Relaxed structures: NaBa3NbO6

One point defect at a time was put into NaBa3NbO6: Nb vacancy; Ba interstitial. The perfect cell has 44 atoms. Its lattice was held, and the atoms relaxed.

NaBa3NbO6 (R-3c), relaxed in r2SCAN:
{"group": "R-3c", "cell": {"a": 10.298, "c": 11.924}, "sites": [["Ba", "18e", 0, 0.3525, 0.25], ["Na", "6a", 0, 0, 0.25], ["Nb", "6b", 0, 0, 0], ["O", "36f", 0.0204, 0.1687, 0.4019]]}

NaBa3NbO6 (R-3c), relaxed in PBEsol:
{"group": "R-3c", "cell": {"a": 10.186, "c": 11.888}, "sites": [["Ba", "18e", 0, 0.3529, 0.25], ["Na", "6a", 0, 0, 0.25], ["Nb", "6b", 0, 0, 0], ["O", "36f", 0.021, 0.1705, 0.402]]}

NaBa3NbO6 (R-3c), relaxed in r2SCAN+D3(BJ)-ATM:
{"group": "R-3c", "cell": {"a": 10.259, "c": 11.892}, "sites": [["Ba", "18e", 0, 0.3527, 0.25], ["Na", "6a", 0, 0, 0.25], ["Nb", "6b", 0, 0, 0], ["O", "36f", 0.0203, 0.1689, 0.4016]]}

A neutral Nb vacancy in NaBa3NbO6 (R-3c), 44-atom cell, spin-polarized, relaxed in r2SCAN:
{"group": "R-3", "cell": {"a": 10.298, "c": 23.847}, "sites": [["Ba", "18f", 0.0045, 0.3632, 0.8725], ["Ba", "18f", 0.0065, 0.6473, 0.6255], ["Na", "6c", 0, 0, 0.1211], ["Na", "6c", 0, 0, 0.3751], ["Nb", "3b", 0, 0, 0.5], ["Nb", "6c", 0, 0, 0.2509], ["O", "18f", 0.0151, 0.8317, 0.0576], ["O", "18f", 0.0185, 0.1685, 0.7983], ["O", "18f", 0.0216, 0.1694, 0.2994], ["O", "18f", 0.0249, 0.8545, 0.5491]]}

A neutral Nb vacancy in NaBa3NbO6 (R-3c), 44-atom cell, spin-polarized, relaxed in PBEsol:
{"group": "R-3", "cell": {"a": 10.186, "c": 23.776}, "sites": [["Ba", "18f", 0.0036, 0.3624, 0.8731], ["Ba", "18f", 0.0118, 0.6476, 0.6256], ["Na", "6c", 0, 0, 0.1183], ["Na", "6c", 0, 0, 0.3747], ["Nb", "3b", 0, 0, 0.5], ["Nb", "6c", 0, 0, 0.2506], ["O", "18f", 0.0153, 0.8249, 0.0579], ["O", "18f", 0.0185, 0.1698, 0.7982], ["O", "18f", 0.022, 0.1707, 0.2992], ["O", "18f", 0.024, 0.8532, 0.549]]}

A neutral Nb vacancy in NaBa3NbO6 (R-3c), 44-atom cell, spin-polarized, relaxed in r2SCAN+D3(BJ)-ATM:
{"group": "R-3", "cell": {"a": 10.259, "c": 23.783}, "sites": [["Ba", "18f", 0.0043, 0.3629, 0.8726], ["Ba", "18f", 0.0069, 0.6472, 0.6255], ["Na", "6c", 0, 0, 0.1215], ["Na", "6c", 0, 0, 0.3751], ["Nb", "3b", 0, 0, 0.5], ["Nb", "6c", 0, 0, 0.2509], ["O", "18f", 0.0149, 0.8324, 0.0576], ["O", "18f", 0.0184, 0.1688, 0.7984], ["O", "18f", 0.0213, 0.1697, 0.2995], ["O", "18f", 0.0248, 0.8542, 0.5492]]}

A neutral Ba interstitial in NaBa3NbO6 (R-3c), 44-atom cell, relaxed in r2SCAN:
45
Lattice="5.1489 -2.9727 7.9492 -5.1489 -2.9727 7.9492 0 -5.9454 -7.9492" pbc="T T T"
Na -0.787 -6.31 -4.992
O 1.681 -6.019 -3.157
O -0.743 -4.539 -3.247
O -0.928 -7.36 -3.104
Nb 0.032 -5.946 -1.976
O 0.717 -7.399 -0.79
O -1.605 -5.754 -0.827
O 0.936 -4.583 -0.773
Ba 1.808 -9.152 0.918
Na -0.033 -5.952 1.012
Ba 1.748 -2.715 1.125
O -0.711 -1.528 1.121
O -3.483 -8.809 1.163
O 4.268 -7.577 1.254
O 0.936 -7.317 2.791
O 0.666 -4.481 2.788
O -1.682 -6.146 2.943
Ba 3.194 -5.645 2.901
Ba -4.064 -7.262 2.989
Ba -1.881 -3.339 2.977
Ba -1.263 -9.042 3.076
Nb 0.061 -5.976 4.005
Ba 1.865 -8.77 4.912
Ba 1.476 -2.955 4.975
O 1.7 -5.77 5.132
O -0.84 -4.567 5.227
O -0.557 -7.449 5.267
Ba -2.89 -6.009 5.561
O 0.681 -10.385 6.734
O -4.166 -4.27 6.772
O 3.54 -3.087 6.759
Ba 3.731 -5.9 6.855
Ba -1.842 -9.157 6.978
Na 0.122 -5.785 6.951
Ba -1.791 -2.707 7.037
Nb 0.004 -11.877 7.929
Ba 1.425 -8.51 8.397
O -1.001 -7.193 8.641
O 1.66 -6.006 8.666
O -0.665 -4.408 8.774
Nb -0.012 -5.945 9.898
O 0.708 -7.542 10.952
O -1.609 -5.834 11.132
O 0.992 -4.659 11.117
Na 0.033 -6.002 12.893

A neutral Ba interstitial in NaBa3NbO6 (R-3c), 44-atom cell, relaxed in PBEsol:
45
Lattice="5.0932 -2.9406 7.9252 -5.0932 -2.9406 7.9252 0 -5.8812 -7.9252" pbc="T T T"
Na -0.858 -6.238 -4.979
O -0.736 -4.472 -3.237
O -0.929 -7.288 -3.091
O 1.68 -5.96 -3.149
Nb 0.032 -5.881 -1.978
O 0.712 -7.335 -0.792
O -1.6 -5.683 -0.829
O 0.939 -4.524 -0.775
Ba 1.78 -9.052 0.908
Na -0.029 -5.886 1.005
Ba 1.744 -2.683 1.109
O -0.7 -1.525 1.118
O -3.424 -8.71 1.151
O 4.217 -7.484 1.255
O 0.94 -7.247 2.785
O 0.667 -4.416 2.78
O -1.675 -6.082 2.924
Ba 3.166 -5.58 2.9
Ba -4.019 -7.214 2.978
Ba -1.857 -3.31 2.967
Ba -1.239 -8.94 3.061
Nb 0.06 -5.907 3.992
Ba 1.833 -8.66 4.92
Ba 1.46 -2.919 4.954
O 1.696 -5.699 5.117
O -0.562 -7.379 5.246
O -0.845 -4.508 5.206
Ba -2.882 -5.946 5.51
O 0.674 -10.257 6.718
O 3.485 -3.057 6.744
Ba 3.694 -5.837 6.841
O -4.11 -4.232 6.755
Na 0.117 -5.728 6.931
Ba -1.821 -9.053 6.958
Ba -1.772 -2.679 7.009
Nb 0.003 -11.748 7.912
Ba 1.417 -8.44 8.403
O -0.991 -7.13 8.626
O 1.661 -5.95 8.645
O -0.654 -4.347 8.75
Nb -0.001 -5.884 9.871
O 0.71 -7.474 10.928
O -1.598 -5.763 11.098
O 1 -4.593 11.081
Na 0.035 -5.934 12.859

A neutral Ba interstitial in NaBa3NbO6 (R-3c), 44-atom cell, relaxed in r2SCAN+D3(BJ)-ATM:
45
Lattice="5.1296 -2.9615 7.9278 -5.1296 -2.9615 7.9278 0 -5.9231 -7.9278" pbc="T T T"
Na -0.795 -6.283 -4.979
O 1.678 -5.998 -3.152
O -0.746 -4.521 -3.239
O -0.927 -7.335 -3.098
Nb 0.032 -5.925 -1.971
O 0.714 -7.377 -0.785
O -1.6 -5.734 -0.822
O 0.935 -4.566 -0.768
Ba 1.799 -9.113 0.915
Na -0.033 -5.93 1.009
Ba 1.746 -2.705 1.12
O -0.711 -1.526 1.122
O -3.467 -8.779 1.162
O 4.247 -7.547 1.253
O 0.939 -7.291 2.779
O 0.666 -4.459 2.777
O -1.676 -6.123 2.926
Ba 3.182 -5.623 2.894
Ba -4.052 -7.235 2.982
Ba -1.871 -3.322 2.969
Ba -1.261 -9.005 3.065
Nb 0.061 -5.952 3.993
Ba 1.854 -8.735 4.901
Ba 1.474 -2.942 4.96
O 1.697 -5.749 5.122
O -0.836 -4.546 5.214
O -0.556 -7.424 5.255
Ba -2.881 -5.986 5.542
O 0.68 -10.345 6.713
O 3.522 -3.078 6.737
Ba 3.718 -5.877 6.837
O -4.152 -4.257 6.752
Na 0.12 -5.765 6.933
Ba -1.835 -9.122 6.959
Ba -1.784 -2.697 7.018
Nb 0.003 -11.833 7.908
Ba 1.423 -8.481 8.378
O -0.997 -7.169 8.618
O 1.658 -5.983 8.642
O -0.664 -4.39 8.747
Nb -0.009 -5.923 9.873
O 0.708 -7.514 10.933
O -1.603 -5.809 11.107
O 0.996 -4.637 11.088
Na 0.034 -5.98 12.859
